Computed properties of CdSnPSb (Cc)

The starting structure is a calculated one from the Open Quantum Materials Database.

r2SCAN: meta-GGA DFT (our DFT code), gave the structure
PBEsol: plane-wave DFT (our DFT code), relaxed for itself
PET-OMAD-S: machine-learned potential, relaxed for itself

Computing times, on virtual CPUs of a shared AMD EPYC server
Method | k-points | One run
r2SCAN (our DFT code) | 4×4×4 | 75 s on 1 CPU
r2SCAN (VASP) | 4×4×4 | not given
PBEsol (our DFT code) | 4×4×4 | 36 s on 1 CPU
mBJ (VASP) | 4×4×4 | not given
TASK (VASP) | 4×4×4 | not given
HSE06 (our DFT code) | 2×2×2 | 48 s on 1 CPU
PET-OMAD-S | n/a | under 1 s on 1 CPU
One run is the wall time to compute the 8-atom cell from scratch, at fixed geometry with those k-points, plus any analysis of its bands, orbitals and charges, which differs between methods. Semilocal runs correct the energies, forces and stresses of HSE06 (our DFT code) for a coarse k-mesh, and a single run's time leaves them out.

The formation energy's elemental references include orthorhombic P.

Method | Formation energy (eV/atom) | Bulk modulus (GPa) | Shear modulus (GPa)
r2SCAN | −0.110 | n/a | n/a
PBEsol | −0.026 | 51 | 23
PET-OMAD-S | −0.026 | 51 | 22

At 0 K, PBEsol finds no imaginary vibration at the zone centre.

The crystal is monoclinic (Cc). Its primitive cell in extended XYZ format, in Å:
8
Lattice="4.4218 -4.427 0.0036 4.4218 4.427 0.0036 -4.3153 0 6.0947" pbc="T T T"
P 4.616 -1.056 1.528
P 2.458 1.056 4.576
Cd 0.11 -3.114 6.092
Cd 2.267 3.114 3.044
Sn 2.574 -0.993 3.053
Sn 4.732 0.993 0.005
Sb -1.944 1.076 4.568
Sb 0.214 -1.076 1.521

Cd has 2 P at 2.57 to 2.58 and 2 Sb at 2.82 to 2.84 Å; Sn has 2 P at 2.55 to 2.56 and 2 Sb at 2.81 to 2.82 Å.